Orthorhombic ZrTa2C from first principles

The starting structure is a calculated one from the Alexandria database (agm003173081).

Method
r2SCAN: meta-GGA DFT (our DFT code), gave the structure
PBEsol: plane-wave DFT (our DFT code), relaxed for itself

Computing times, on virtual CPUs of a shared AMD EPYC server
Method | k-points | One run
r2SCAN (our DFT code) | 10×10×13 | 55 s on 1 CPU
r2SCAN (VASP) | 10×10×13 | not given
PBEsol (our DFT code) | 10×10×13 | 35 s on 1 CPU
r2SCAN+SOC (our DFT code) | 10×10×13 | 1.8 min on 1 CPU
HSE06 (our DFT code) | 8×8×11 | 36 s on 4 CPUs
HSEsol (our DFT code) | 8×8×11 | 34 s on 4 CPUs
RPA@r2SCAN (VASP) | n/a | not given
One run is the wall time to compute the 4-atom cell from scratch, at fixed geometry with those k-points, plus any analysis of its bands, orbitals and charges, which differs between methods. The RPA's time for a cell covers about twenty starts of its program, on the primitive cell and several k-meshes, which count as one run.

The formation energy's elemental references include diamond-cubic C. The plasma energy is the unscreened one, from the bands' slopes on the Fermi surface, which was sampled on a fine grid of its own, and not on the k-mesh. It is not the plasmon's energy, which is shifted by transitions between bands. Among metals that have been measured, Drude fits to optical data mostly come within 10% of such values for simple and noble metals. They are up to about 40% lower for transition metals and their compounds, and lower still for strongly correlated ones. The mean over directions is a root mean square. Spin-orbit coupling can matter with Ta: in tests on metals with 5d elements, it lowered the plasma energy by 5% typically and 17% at most. The product ρλ of resistivity and mean free path follows from the Fermi surface alone, which was sampled on a fine grid of its own, and not on the k-mesh. It assumes one mean free path λ for all electrons, and gives neither ρ nor λ by itself. The smaller it is, the less resistivity a thin film's or wire's surfaces add. As a guide to real films it is rough: among metals that have been measured, fits to resistivity against thickness match it for some, and are larger for most, at times tenfold. The mean over directions is a harmonic one. Spin-orbit coupling can matter with Ta: in tests on W and Pt, it raised ρλ by 10 to 25%.

Structure
The crystal is orthorhombic (Cmmm). Its primitive cell in POSCAR format:
ZrTa2C
1.0
2.4174 -4.3651 0
2.4174 4.3651 0
0 0 3.0825
C Zr Ta
1 1 2
Direct
0.5 0.5 0
0 0 0
0.6704 0.3296 0.5
0.3296 0.6704 0.5

Properties
Property | Method and value
Formation energy (eV/atom) | r2SCAN gives −0.508, PBEsol gives −0.449
Volume per atom (Å³) | r2SCAN gives 16.26, PBEsol gives 15.89
Drude plasma energy (mean over directions), in eV | r2SCAN gives 4.32, PBEsol gives 4.08
Resistivity times mean free path, ρλ (mean over directions), in 10⁻¹⁶ Ω m² | r2SCAN gives 13.1, PBEsol gives 14.5

It has no band gap in r2SCAN, and the states at the Fermi level are mainly Ta d and Zr d. It has none in HSE06 or HSEsol either.

Stability
At 0 K, PBEsol finds an imaginary vibration in a supercell of 144 atoms, which may only come from too few k-points. The RPA's numerical error is about 5 meV per atom in a crystal with a clear gap and 15 in one without, or at times three times that, so it doesn't resolve smaller differences. In RPA@r2SCAN (VASP), at the r2SCAN geometry, this crystal's formation energy from the elements is −0.479 eV/atom.